Orthorhombic RhPbBi from first principles

The starting structure is that of RhPb2 (I4/mcm), with half of the Pb replaced by Bi in one ordered arrangement.

PBEsol: plane-wave DFT (Quantum ESPRESSO), gave the structure
PET-OMAD-S: machine-learned potential, relaxed for itself

Computing times, on virtual CPUs of a shared server
Method | k-points | One run
PBEsol (Quantum ESPRESSO) | 8×8×8 | 3 min on 16 CPUs
PET-OMAD-S | n/a | under 1 s on 1 CPU
One run is the wall time to compute the 6-atom cell from scratch, at fixed geometry with those k-points, plus any analysis of its bands, orbitals and charges, which differs between methods.

The density of states is a broadened average over interpolated bands, and can be 20% or more from the value at the Fermi level itself.

The crystal is orthorhombic (Ima2). Its primitive cell in POSCAR format:
RhPbBi
1.0
-2.9609 3.3557 3.3553
2.9609 -3.3557 3.3553
2.9609 3.3557 -3.3553
Rh Pb Bi
2 2 2
Direct
0.2495 0.7495 0.5
0.2495 0.2495 0
0.75 0.8346 0.4155
0.4191 0.3346 0.5845
0.7507 0.1659 0.0848
0.0811 0.6659 0.9152

Property | Method and value
Formation energy (eV/atom) | PBEsol gives −0.105, PET-OMAD-S gives −0.123
Volume per atom (Å³) | PBEsol gives 22.23, PET-OMAD-S gives 22.08
Bulk modulus (GPa) | PET-OMAD-S gives 92
Density of states at E_F (states/eV per atom) | PBEsol gives 0.58

It has no band gap in PBEsol.

At 0 K, PET-OMAD-S finds no imaginary vibration in a supercell of 48 atoms.